Relaxed structures: Al2SiS

A uniaxial stress strained Al2SiS along [100]. Positive strain is tensile. The atoms and the rest of the lattice relaxed, so that the only stress is the imposed one.

Al2SiS (I-42d), relaxed in r2SCAN (VASP):
{"group": "I-42d", "cell": {"a": 5.539, "c": 11.251}, "sites": [["Al", "8d", 0.2471, 0.75, 0.125], ["S", "4b", 0, 0, 0.5], ["Si", "4a", 0, 0, 0]]}

Al2SiS (I-42d), -2% uniaxial strain along [100], relaxed in r2SCAN (VASP):
{"group": "I2_12_12_1", "cell": {"a": 5.428, "b": 5.587, "c": 11.314}, "sites": [["Al", "4a", 0.248, 0, 0.75], ["Al", "4b", 0.25, 0.4968, 0.5], ["S", "4c", 0, 0.25, 0.1238], ["Si", "4c", 0, 0.25, 0.6255]]}

Al2SiS (I-42d), -2% uniaxial strain along [100], relaxed in PBEsol (GPAW):
{"group": "I2_12_12_1", "cell": {"a": 5.429, "b": 5.59, "c": 11.309}, "sites": [["Al", "4a", 0.2495, 0, 0.75], ["Al", "4b", 0.25, 0.4978, 0.5], ["S", "4c", 0, 0.25, 0.1238], ["Si", "4c", 0, 0.25, 0.6256]]}

Al2SiS (I-42d), -1% uniaxial strain along [100], relaxed in r2SCAN (VASP):
{"group": "I2_12_12_1", "cell": {"a": 5.483, "b": 5.563, "c": 11.281}, "sites": [["Al", "4a", 0.2475, 0, 0.75], ["Al", "4b", 0.25, 0.497, 0.5], ["S", "4c", 0, 0.25, 0.1244], ["Si", "4c", 0, 0.25, 0.6252]]}

Al2SiS (I-42d), -1% uniaxial strain along [100], relaxed in PBEsol (GPAW):
{"group": "I2_12_12_1", "cell": {"a": 5.484, "b": 5.565, "c": 11.275}, "sites": [["Al", "4a", 0.2489, 0, 0.75], ["Al", "4b", 0.25, 0.4981, 0.5], ["S", "4c", 0, 0.25, 0.1244], ["Si", "4c", 0, 0.25, 0.6253]]}

Al2SiS (I-42d), +1% uniaxial strain along [100], relaxed in r2SCAN (VASP):
{"group": "I2_12_12_1", "cell": {"a": 5.515, "b": 5.594, "c": 11.222}, "sites": [["Al", "4a", 0.2472, 0.5, 0.75], ["Al", "4b", 0.25, 0.0032, 0.5], ["S", "4c", 0, 0.25, 0.1244], ["Si", "4c", 0, 0.25, 0.6252]]}

Al2SiS (I-42d), +1% uniaxial strain along [100], relaxed in PBEsol (GPAW):
{"group": "I2_12_12_1", "cell": {"a": 5.514, "b": 5.595, "c": 11.213}, "sites": [["Al", "4a", 0.2487, 0.5, 0.75], ["Al", "4b", 0.25, 0.002, 0.5], ["S", "4c", 0, 0.25, 0.1244], ["Si", "4c", 0, 0.25, 0.6253]]}

Al2SiS (I-42d), +2% uniaxial strain along [100], relaxed in r2SCAN (VASP):
{"group": "I2_12_12_1", "cell": {"a": 5.491, "b": 5.65, "c": 11.195}, "sites": [["Al", "4a", 0.2473, 0.5, 0.75], ["Al", "4b", 0.25, 0.0035, 0.5], ["S", "4c", 0, 0.25, 0.1239], ["Si", "4c", 0, 0.25, 0.6255]]}

Al2SiS (I-42d), +2% uniaxial strain along [100], relaxed in PBEsol (GPAW):
{"group": "I2_12_12_1", "cell": {"a": 5.489, "b": 5.65, "c": 11.184}, "sites": [["Al", "4a", 0.2489, 0.5, 0.75], ["Al", "4b", 0.25, 0.0023, 0.5], ["S", "4c", 0, 0.25, 0.1238], ["Si", "4c", 0, 0.25, 0.6255]]}

Al2SiS (I-42d), +2% uniaxial strain along [100], other dimensions held, relaxed in r2SCAN (VASP):
{"group": "I2_12_12_1", "cell": {"a": 5.539, "b": 5.65, "c": 11.251}, "sites": [["Al", "4a", 0.2465, 0.5, 0.75], ["Al", "4b", 0.25, 0.0039, 0.5], ["S", "4c", 0, 0.25, 0.1242], ["Si", "4c", 0, 0.25, 0.6253]]}

Al2SiS (I-42d), +2% uniaxial strain along [100], other dimensions held, relaxed in PBEsol (GPAW):
{"group": "I2_12_12_1", "cell": {"a": 5.54, "b": 5.65, "c": 11.243}, "sites": [["Al", "4a", 0.248, 0.5, 0.75], ["Al", "4b", 0.25, 0.0027, 0.5], ["S", "4c", 0, 0.25, 0.1242], ["Si", "4c", 0, 0.25, 0.6253]]}
